Relaxed structures: SrCoO3

Biaxial strain was applied to SrCoO3 in the (001) plane. Positive strain is tensile. Indices refer to the conventional cell of the ordered crystal (Pm-3m). The atoms and the rest of the lattice relaxed, so that the only stress is the imposed one.

SrCoO3 (Pm-3m), spin-polarized, unstable to distortion according to a learned potential, relaxed in PBE:
{"group": "Pm-3m", "cell": {"a": 3.832}, "sites": [["Co", "1a", 0, 0, 0], ["O", "3d", 0, 0, 0.5], ["Sr", "1b", 0.5, 0.5, 0.5]]}

SrCoO3 (Pm-3m), -0.8% biaxial strain in the (001) plane, spin-polarized, relaxed in PBE:
{"group": "P4/mmm", "cell": {"a": 3.801, "c": 3.873}, "sites": [["Co", "1a", 0, 0, 0], ["O", "1b", 0, 0, 0.5], ["O", "2f", 0, 0.5, 0], ["Sr", "1d", 0.5, 0.5, 0.5]]}

SrCoO3 (Pm-3m), -1.6% biaxial strain in the (001) plane, spin-polarized, relaxed in PBE:
{"group": "P4/mmm", "cell": {"a": 3.77, "c": 3.916}, "sites": [["Co", "1a", 0, 0, 0], ["O", "1b", 0, 0, 0.5], ["O", "2f", 0, 0.5, 0], ["Sr", "1d", 0.5, 0.5, 0.5]]}

SrCoO3 (Pm-3m), -2.4% biaxial strain in the (001) plane, spin-polarized, relaxed in PBE:
{"group": "P4/mmm", "cell": {"a": 3.74, "c": 3.958}, "sites": [["Co", "1a", 0, 0, 0], ["O", "1b", 0, 0, 0.5], ["O", "2f", 0, 0.5, 0], ["Sr", "1d", 0.5, 0.5, 0.5]]}

SrCoO3 (Pm-3m), -2.4% biaxial strain in the (001) plane, other dimensions held, spin-polarized, relaxed in PBE:
{"group": "P4/mmm", "cell": {"a": 3.74, "c": 3.832}, "sites": [["Co", "1a", 0, 0, 0], ["O", "1b", 0, 0, 0.5], ["O", "2f", 0, 0.5, 0], ["Sr", "1d", 0.5, 0.5, 0.5]]}
